Crystal record: Nb3MoW2Ru3Ni3 (P-1)

Nb3MoW2Ru3Ni3 was built from NbMoRuNi (Pmmm; itself made from NbRu3 by substitution) by replacing 66.7% of the Mo by W in an ordered pattern.

r2SCAN: meta-GGA DFT, gave the structure
HSE06: hybrid DFT, relaxed for itself
PBEsol: plane-wave DFT, relaxed for itself

Computing times, on virtual CPUs of a shared Intel Xeon server
Method | k-points | One run
r2SCAN | 7×7×5 | 2.8 min on 2 CPUs
PBEsol | 7×7×5 | 2.7 min on 1 CPU
HSE06 | 7×7×5 | 2 min on 12 CPUs
One run is the wall time to compute the 12-atom cell from scratch, at fixed geometry with those k-points, plus any analysis of its bands, orbitals and charges, which differs between methods.

The properties listed below are for a state with no moment on Ni. HSE06 tends to make a metal's bands too wide and its moments too large, so a GGA is often nearer to measurement. The density of states is a broadened average over interpolated bands, and can be 20% or more from the value at the Fermi level itself. The k-mesh alone can make changes of about 3% in the density of states, so its trend here is hardly resolved.

The crystal is triclinic (P-1). Its primitive cell in fractional coordinates:
a, b, c = 5.408, 5.456, 6.678 Å; α, β, γ = 91.48°, 90.69°, 60.69°
Ni 0.5 0 0
Ni 0.8359 0.3336 0.335
Ni 0.1641 0.6664 0.665
Nb 0 0 0
Nb 0.3354 0.3361 0.3305
Nb 0.6646 0.6639 0.6695
W 0.834 0.8342 0.332
W 0.166 0.1658 0.668
Mo 0.5 0.5 0
Ru 0 0.5 0
Ru 0.3347 0.8354 0.3347
Ru 0.6653 0.1646 0.6653

Formation energy (eV/atom): r2SCAN gives −0.076, HSE06 gives −0.066, PBEsol gives −0.093
Volume per atom (Å³): r2SCAN gives 14.31, HSE06 gives 14.13, PBEsol gives 14.09
Bulk modulus (GPa): PBEsol gives 264
Density of states within 0.4 eV of E_F (states/eV per atom): r2SCAN gives 0.73, HSE06 gives 0.57, PBEsol gives 0.76

It has no band gap in r2SCAN. It has none in HSE06 either.

At 0 K, r2SCAN finds no imaginary vibration at the zone centre, though the machine-learned potential SevenNet-l3i5 finds it unstable, with imaginary vibration at the zone centre (down to 42i cm⁻¹).